Relaxed structures: Sr6NbO8

In Sr6NbO8, one O atom in 16 (6-fold site) was replaced by N, S or Cl. All runs used one cell of 30 atoms, in which the atoms and the lattice relaxed.

Sr6NbO8 (I4/mmm), relaxed in r2SCAN (our DFT code):
{"group": "I4/mmm", "cell": {"a": 7.151, "c": 10.104}, "sites": [["Nb", "2a", 0, 0, 0], ["O", "4d", 0, 0.5, 0.25], ["O", "4e", 0, 0, 0.205], ["O", "8h", 0.2045, 0.2045, 0], ["Sr", "4c", 0, 0.5, 0], ["Sr", "8f", 0.25, 0.25, 0.25]]}

Sr6NbO8 (I4/mmm), relaxed in PBEsol (our DFT code):
{"group": "I4/mmm", "cell": {"a": 7.086, "c": 10.025}, "sites": [["Nb", "2a", 0, 0, 0], ["O", "4d", 0, 0.5, 0.25], ["O", "4e", 0, 0, 0.206], ["O", "8h", 0.206, 0.206, 0], ["Sr", "4c", 0, 0.5, 0], ["Sr", "8f", 0.25, 0.25, 0.25]]}

Sr6NbO8 (I4/mmm), relaxed in optPBE-vdW (VASP):
{"group": "I4/mmm", "cell": {"a": 7.205, "c": 10.188}, "sites": [["Nb", "2a", 0, 0, 0], ["O", "4d", 0, 0.5, 0.25], ["O", "4e", 0, 0, 0.2057], ["O", "8h", 0.2055, 0.2055, 0], ["Sr", "4c", 0, 0.5, 0], ["Sr", "8f", 0.25, 0.25, 0.25]]}

Sr6NbO8 (I4/mmm), relaxed in r2SCAN+D3(BJ) (our DFT code):
{"group": "I4/mmm", "cell": {"a": 7.116, "c": 10.066}, "sites": [["Nb", "2a", 0, 0, 0], ["O", "4d", 0, 0.5, 0.25], ["O", "4e", 0, 0, 0.2057], ["O", "8h", 0.2057, 0.2057, 0], ["Sr", "4c", 0, 0.5, 0], ["Sr", "8f", 0.25, 0.25, 0.25]]}

Sr6NbO8 (I4/mmm), relaxed in HSE06 (our DFT code):
{"group": "I4/mmm", "cell": {"a": 7.192, "c": 10.174}, "sites": [["Nb", "2a", 0, 0, 0], ["O", "4d", 0, 0.5, 0.25], ["O", "4e", 0, 0, 0.197], ["O", "8h", 0.1973, 0.1973, 0], ["Sr", "4c", 0, 0.5, 0], ["Sr", "8f", 0.25, 0.25, 0.25]]}

N substituting for O (6-fold site) in Sr6NbO8 (I4/mmm), 1 in 16, relaxed in r2SCAN (our DFT code):
{"group": "P-4m2", "cell": {"a": 7.178, "c": 10.158}, "sites": [["N", "1b", 0.5, 0.5, 0], ["Nb", "2g", 0, 0.5, 0.2509], ["O", "1a", 0, 0, 0], ["O", "1c", 0.5, 0.5, 0.5], ["O", "1d", 0, 0, 0.5], ["O", "2g", 0, 0.5, 0.0529], ["O", "2g", 0, 0.5, 0.4552], ["O", "8l", 0.1996, 0.2972, 0.2535], ["Sr", "2e", 0, 0, 0.2485], ["Sr", "2f", 0.5, 0.5, 0.247], ["Sr", "4h", 0.2524, 0.2524, 0], ["Sr", "4i", 0.2506, 0.2506, 0.5]]}

N substituting for O (6-fold site) in Sr6NbO8 (I4/mmm), 1 in 16, relaxed in PBEsol (our DFT code):
{"group": "P-4m2", "cell": {"a": 7.117, "c": 10.069}, "sites": [["N", "1b", 0.5, 0.5, 0], ["Nb", "2g", 0, 0.5, 0.2509], ["O", "1a", 0, 0, 0], ["O", "1c", 0.5, 0.5, 0.5], ["O", "1d", 0, 0, 0.5], ["O", "2g", 0, 0.5, 0.0509], ["O", "2g", 0, 0.5, 0.4565], ["O", "8l", 0.2012, 0.2955, 0.2532], ["Sr", "2e", 0, 0, 0.2485], ["Sr", "2f", 0.5, 0.5, 0.2471], ["Sr", "4h", 0.2523, 0.2523, 0], ["Sr", "4i", 0.2506, 0.2506, 0.5]]}

N substituting for O (6-fold site) in Sr6NbO8 (I4/mmm), 1 in 16, relaxed in optPBE-vdW (VASP):
{"group": "P-4m2", "cell": {"a": 7.234, "c": 10.236}, "sites": [["N", "1b", 0.5, 0.5, 0], ["Nb", "2g", 0, 0.5, 0.2508], ["O", "1a", 0, 0, 0], ["O", "1c", 0.5, 0.5, 0.5], ["O", "1d", 0, 0, 0.5], ["O", "2g", 0, 0.5, 0.052], ["O", "2g", 0, 0.5, 0.4562], ["O", "8l", 0.2005, 0.2964, 0.2533], ["Sr", "2e", 0, 0, 0.2484], ["Sr", "2f", 0.5, 0.5, 0.2468], ["Sr", "4h", 0.2526, 0.2526, 0], ["Sr", "4i", 0.2506, 0.2506, 0.5]]}

N substituting for O (6-fold site) in Sr6NbO8 (I4/mmm), 1 in 16, relaxed in r2SCAN+D3(BJ) (our DFT code):
{"group": "P-4m2", "cell": {"a": 7.147, "c": 10.113}, "sites": [["N", "1b", 0.5, 0.5, 0], ["Nb", "2g", 0, 0.5, 0.2508], ["O", "1a", 0, 0, 0], ["O", "1c", 0.5, 0.5, 0.5], ["O", "1d", 0, 0, 0.5], ["O", "2g", 0, 0.5, 0.0519], ["O", "2g", 0, 0.5, 0.456], ["O", "8l", 0.2004, 0.2963, 0.2534], ["Sr", "2e", 0, 0, 0.2485], ["Sr", "2f", 0.5, 0.5, 0.2471], ["Sr", "4h", 0.2522, 0.2522, 0], ["Sr", "4i", 0.2506, 0.2506, 0.5]]}

N substituting for O (6-fold site) in Sr6NbO8 (I4/mmm), 1 in 16, relaxed in HSE06 (our DFT code):
{"group": "P-4m2", "cell": {"a": 7.186, "c": 10.176}, "sites": [["N", "1b", 0.5, 0.5, 0], ["Nb", "2g", 0, 0.5, 0.2514], ["O", "1a", 0, 0, 0], ["O", "1c", 0.5, 0.5, 0.5], ["O", "1d", 0, 0, 0.5], ["O", "2g", 0, 0.5, 0.057], ["O", "2g", 0, 0.5, 0.4527], ["O", "8l", 0.1964, 0.3007, 0.2544], ["Sr", "2e", 0, 0, 0.2484], ["Sr", "2f", 0.5, 0.5, 0.2467], ["Sr", "4h", 0.2527, 0.2527, 0], ["Sr", "4i", 0.2507, 0.2507, 0.5]]}

S substituting for O (6-fold site) in Sr6NbO8 (I4/mmm), 1 in 16, relaxed in r2SCAN (our DFT code):
{"group": "P-4m2", "cell": {"a": 7.272, "c": 10.281}, "sites": [["Nb", "2g", 0, 0.5, 0.2509], ["O", "1a", 0, 0, 0], ["O", "1c", 0.5, 0.5, 0.5], ["O", "1d", 0, 0, 0.5], ["O", "2g", 0, 0.5, 0.0531], ["O", "2g", 0, 0.5, 0.4538], ["O", "8l", 0.1981, 0.298, 0.2541], ["S", "1b", 0.5, 0.5, 0], ["Sr", "2e", 0, 0, 0.2557], ["Sr", "2f", 0.5, 0.5, 0.2658], ["Sr", "4h", 0.2366, 0.2366, 0], ["Sr", "4i", 0.2483, 0.2483, 0.5]]}

S substituting for O (6-fold site) in Sr6NbO8 (I4/mmm), 1 in 16, relaxed in PBEsol (our DFT code):
{"group": "P-4m2", "cell": {"a": 7.206, "c": 10.184}, "sites": [["Nb", "2g", 0, 0.5, 0.2506], ["O", "1a", 0, 0, 0], ["O", "1c", 0.5, 0.5, 0.5], ["O", "1d", 0, 0, 0.5], ["O", "2g", 0, 0.5, 0.0507], ["O", "2g", 0, 0.5, 0.4551], ["O", "8l", 0.2, 0.296, 0.2536], ["S", "1b", 0.5, 0.5, 0], ["Sr", "2e", 0, 0, 0.2554], ["Sr", "2f", 0.5, 0.5, 0.2653], ["Sr", "4h", 0.2369, 0.2369, 0], ["Sr", "4i", 0.2483, 0.2483, 0.5]]}

S substituting for O (6-fold site) in Sr6NbO8 (I4/mmm), 1 in 16, relaxed in optPBE-vdW (VASP):
{"group": "P-4m2", "cell": {"a": 7.325, "c": 10.356}, "sites": [["Nb", "2g", 0, 0.5, 0.2508], ["O", "1a", 0, 0, 0], ["O", "1c", 0.5, 0.5, 0.5], ["O", "1d", 0, 0, 0.5], ["O", "2g", 0, 0.5, 0.0514], ["O", "2g", 0, 0.5, 0.4552], ["O", "8l", 0.1997, 0.2967, 0.2537], ["S", "1b", 0.5, 0.5, 0], ["Sr", "2e", 0, 0, 0.2555], ["Sr", "2f", 0.5, 0.5, 0.2653], ["Sr", "4h", 0.237, 0.237, 0], ["Sr", "4i", 0.2483, 0.2483, 0.5]]}

S substituting for O (6-fold site) in Sr6NbO8 (I4/mmm), 1 in 16, relaxed in r2SCAN+D3(BJ) (our DFT code):
{"group": "P-4m2", "cell": {"a": 7.238, "c": 10.231}, "sites": [["Nb", "2g", 0, 0.5, 0.2506], ["O", "1a", 0, 0, 0], ["O", "1c", 0.5, 0.5, 0.5], ["O", "1d", 0, 0, 0.5], ["O", "2g", 0, 0.5, 0.0514], ["O", "2g", 0, 0.5, 0.4546], ["O", "8l", 0.1994, 0.2966, 0.2536], ["S", "1b", 0.5, 0.5, 0], ["Sr", "2e", 0, 0, 0.2555], ["Sr", "2f", 0.5, 0.5, 0.2657], ["Sr", "4h", 0.2366, 0.2366, 0], ["Sr", "4i", 0.2483, 0.2483, 0.5]]}

S substituting for O (6-fold site) in Sr6NbO8 (I4/mmm), 1 in 16, relaxed in HSE06 (our DFT code):
{"group": "P-4m2", "cell": {"a": 7.302, "c": 10.343}, "sites": [["Nb", "2g", 0, 0.5, 0.2529], ["O", "1a", 0, 0, 0], ["O", "1c", 0.5, 0.5, 0.5], ["O", "1d", 0, 0, 0.5], ["O", "2g", 0, 0.5, 0.061], ["O", "2g", 0, 0.5, 0.4514], ["O", "8l", 0.1933, 0.3038, 0.2566], ["S", "1b", 0.5, 0.5, 0], ["Sr", "2e", 0, 0, 0.2569], ["Sr", "2f", 0.5, 0.5, 0.2663], ["Sr", "4h", 0.2363, 0.2363, 0], ["Sr", "4i", 0.2482, 0.2482, 0.5]]}

Cl substituting for O (6-fold site) in Sr6NbO8 (I4/mmm), 1 in 16, relaxed in r2SCAN (our DFT code):
{"group": "P-4m2", "cell": {"a": 7.24, "c": 10.237}, "sites": [["Cl", "1b", 0.5, 0.5, 0], ["Nb", "2g", 0, 0.5, 0.2487], ["O", "1a", 0, 0, 0], ["O", "1c", 0.5, 0.5, 0.5], ["O", "1d", 0, 0, 0.5], ["O", "2g", 0, 0.5, 0.0471], ["O", "2g", 0, 0.5, 0.4532], ["O", "8l", 0.2026, 0.297, 0.2509], ["Sr", "2e", 0, 0, 0.2553], ["Sr", "2f", 0.5, 0.5, 0.2679], ["Sr", "4h", 0.2347, 0.2347, 0], ["Sr", "4i", 0.2478, 0.2478, 0.5]]}

Cl substituting for O (6-fold site) in Sr6NbO8 (I4/mmm), 1 in 16, relaxed in PBEsol (our DFT code):
{"group": "P-4m2", "cell": {"a": 7.175, "c": 10.144}, "sites": [["Cl", "1b", 0.5, 0.5, 0], ["Nb", "2g", 0, 0.5, 0.2487], ["O", "1a", 0, 0, 0], ["O", "1c", 0.5, 0.5, 0.5], ["O", "1d", 0, 0, 0.5], ["O", "2g", 0, 0.5, 0.0453], ["O", "2g", 0, 0.5, 0.4546], ["O", "8l", 0.2037, 0.2954, 0.251], ["Sr", "2e", 0, 0, 0.2549], ["Sr", "2f", 0.5, 0.5, 0.2672], ["Sr", "4h", 0.2352, 0.2352, 0], ["Sr", "4i", 0.2479, 0.2479, 0.5]]}

Cl substituting for O (6-fold site) in Sr6NbO8 (I4/mmm), 1 in 16, relaxed in optPBE-vdW (VASP):
{"group": "P-4m2", "cell": {"a": 7.299, "c": 10.322}, "sites": [["Cl", "1b", 0.5, 0.5, 0], ["Nb", "2g", 0, 0.5, 0.2485], ["O", "1a", 0, 0, 0], ["O", "1c", 0.5, 0.5, 0.5], ["O", "1d", 0, 0, 0.5], ["O", "2g", 0, 0.5, 0.045], ["O", "2g", 0, 0.5, 0.4537], ["O", "8l", 0.2041, 0.2959, 0.2502], ["Sr", "2e", 0, 0, 0.2554], ["Sr", "2f", 0.5, 0.5, 0.2679], ["Sr", "4h", 0.2348, 0.2348, 0], ["Sr", "4i", 0.2478, 0.2478, 0.5]]}

Cl substituting for O (6-fold site) in Sr6NbO8 (I4/mmm), 1 in 16, relaxed in r2SCAN+D3(BJ) (our DFT code):
{"group": "P-4m2", "cell": {"a": 7.208, "c": 10.188}, "sites": [["Cl", "1b", 0.5, 0.5, 0], ["Nb", "2g", 0, 0.5, 0.2487], ["O", "1a", 0, 0, 0], ["O", "1c", 0.5, 0.5, 0.5], ["O", "1d", 0, 0, 0.5], ["O", "2g", 0, 0.5, 0.0457], ["O", "2g", 0, 0.5, 0.4547], ["O", "8l", 0.2036, 0.2959, 0.251], ["Sr", "2e", 0, 0, 0.2551], ["Sr", "2f", 0.5, 0.5, 0.2676], ["Sr", "4h", 0.2348, 0.2348, 0], ["Sr", "4i", 0.2479, 0.2479, 0.5]]}

Cl substituting for O (6-fold site) in Sr6NbO8 (I4/mmm), 1 in 16, relaxed in HSE06 (our DFT code):
{"group": "P-4m2", "cell": {"a": 7.286, "c": 10.337}, "sites": [["Cl", "1b", 0.5, 0.5, 0], ["Nb", "2g", 0, 0.5, 0.2524], ["O", "1a", 0, 0, 0], ["O", "1c", 0.5, 0.5, 0.5], ["O", "1d", 0, 0, 0.5], ["O", "2g", 0, 0.5, 0.0604], ["O", "2g", 0, 0.5, 0.4523], ["O", "8l", 0.1952, 0.3037, 0.2564], ["Sr", "2e", 0, 0, 0.2573], ["Sr", "2f", 0.5, 0.5, 0.2693], ["Sr", "4h", 0.2339, 0.2339, 0], ["Sr", "4i", 0.2477, 0.2477, 0.5]]}
